Relaxed structures: Ca2V2Ni11Pd

Hydrostatic pressure was applied to Ca2V2Ni11Pd. The atoms and the lattice relaxed at each pressure.

Ca2V2Ni11Pd (I4/mmm), at 2 GPa, relaxed in r2SCAN (VASP):
{"group": "I4/mmm", "cell": {"a": 5.227, "c": 14.554}, "sites": [["Ca", "4d", 0, 0.5, 0.25], ["Ni", "2b", 0, 0, 0.5], ["Ni", "4e", 0, 0, 0.2494], ["Ni", "16m", 0.2434, 0.2434, 0.3871], ["Pd", "2a", 0, 0, 0], ["V", "4c", 0, 0.5, 0]]}

Ca2V2Ni11Pd (I4/mmm), at 2 GPa, relaxed in PBEsol (VASP):
{"group": "I4/mmm", "cell": {"a": 5.188, "c": 14.508}, "sites": [["Ca", "4d", 0, 0.5, 0.25], ["Ni", "2b", 0, 0, 0.5], ["Ni", "4e", 0, 0, 0.2493], ["Ni", "16m", 0.2439, 0.2439, 0.3865], ["Pd", "2a", 0, 0, 0], ["V", "4c", 0, 0.5, 0]]}

Ca2V2Ni11Pd (I4/mmm), at 4 GPa, relaxed in r2SCAN (VASP):
{"group": "I4/mmm", "cell": {"a": 5.206, "c": 14.492}, "sites": [["Ca", "4d", 0, 0.5, 0.25], ["Ni", "2b", 0, 0, 0.5], ["Ni", "4e", 0, 0, 0.2491], ["Ni", "16m", 0.2435, 0.2435, 0.3866], ["Pd", "2a", 0, 0, 0], ["V", "4c", 0, 0.5, 0]]}

Ca2V2Ni11Pd (I4/mmm), at 4 GPa, relaxed in PBEsol (VASP):
{"group": "I4/mmm", "cell": {"a": 5.167, "c": 14.445}, "sites": [["Ca", "4d", 0, 0.5, 0.25], ["Ni", "2b", 0, 0, 0.5], ["Ni", "4e", 0, 0, 0.249], ["Ni", "16m", 0.2439, 0.2439, 0.3861], ["Pd", "2a", 0, 0, 0], ["V", "4c", 0, 0.5, 0]]}

Ca2V2Ni11Pd (I4/mmm), at 6 GPa, relaxed in r2SCAN (VASP):
{"group": "I4/mmm", "cell": {"a": 5.186, "c": 14.434}, "sites": [["Ca", "4d", 0, 0.5, 0.25], ["Ni", "2b", 0, 0, 0.5], ["Ni", "4e", 0, 0, 0.2489], ["Ni", "16m", 0.2436, 0.2436, 0.3862], ["Pd", "2a", 0, 0, 0], ["V", "4c", 0, 0.5, 0]]}

Ca2V2Ni11Pd (I4/mmm), at 6 GPa, relaxed in PBEsol (VASP):
{"group": "I4/mmm", "cell": {"a": 5.148, "c": 14.386}, "sites": [["Ca", "4d", 0, 0.5, 0.25], ["Ni", "2b", 0, 0, 0.5], ["Ni", "4e", 0, 0, 0.2489], ["Ni", "16m", 0.244, 0.244, 0.3857], ["Pd", "2a", 0, 0, 0], ["V", "4c", 0, 0.5, 0]]}
